Crystal record: Nb2SbO7F (Cmmm)

The starting structure is a calculated one, made by putting other elements into a structure from the Materials Project or the Crystallography Open Database and relaxing it with the learned potential PET-OMat.

How was it computed?
We optimised the atoms and lattice with plane-wave HSE06 in VASP, keeping the symmetry. For comparison we relaxed it with r2SCAN (VASP) and the machine-learned potential SevenNet-l3i5.

Computing times, on virtual CPUs of a shared Intel Xeon server
Method | k-points | One run
HSE06 (VASP) | 3×3×4 | 7.4 min on 16 CPUs
r2SCAN (VASP) | 4×4×6 | 6.6 min on 1 CPU
TASK (VASP) | 4×4×6 | 4.9 min on 1 CPU
mBJ (VASP) | 4×4×6 | 9.6 min on 1 CPU
RS-DDH (VASP) | 3×3×4 | 4.7 min on 16 CPUs
SevenNet-l3i5 | n/a | under 1 s on 1 CPU
One run is the wall time to compute the 11-atom cell from scratch, at fixed geometry with those k-points, plus any analysis of its bands, orbitals and charges, which differs between methods. One run of RS-DDH (VASP) leaves out the run for its permittivity. Semilocal runs correct the energies, forces and stresses of HSE06 (VASP) for a coarse k-mesh, and a single run's time leaves them out.

A machine-learned potential finds that this structure, once disturbed, distorts and gains at least 6 meV per atom. Spin-orbit coupling is left out of the properties listed below, though the crystal holds Sb. The HSE06 k-mesh is coarse, which can put its gap about 0.05 eV off.

Where are the atoms?
{"space_group": "Cmmm (No. 65)", "abc_angstrom": [6.422, 10.698, 3.801], "angles": [90, 90, 90], "sites": [["O", "2d", 0, 0, 0.5], ["O", "4j", 0, 0.3198, 0.5], ["O", "8p", 0.1871, 0.1485, 0], ["F", "2b", 0, 0.5, 0], ["Nb", "4i", 0, 0.3038, 0], ["Sb", "2a", 0, 0, 0]]}

What does the calculation predict?
Band gap (eV): HSE06 gives 3.20, r2SCAN gives 2.05
Formation energy (eV/atom): HSE06 gives −2.426, r2SCAN gives −2.585, SevenNet-l3i5 gives −2.214
Volume per atom (Å³): HSE06 gives 11.87, r2SCAN gives 12.00, SevenNet-l3i5 gives 12.53
Harmonic-mean electron mass (m_e): HSE06 gives 0.345, r2SCAN gives 0.350
Harmonic-mean hole mass (m_e): HSE06 gives 2.06, r2SCAN gives 2.21

In HSE06 the gap is indirect. Local-orbital LDA in the program SIESTA disagrees on the band gap, giving 1.21 eV.

What is known of its stability?
At 0 K, SevenNet-l3i5 finds it unstable, with imaginary vibration at the zone centre (down to 190i cm⁻¹).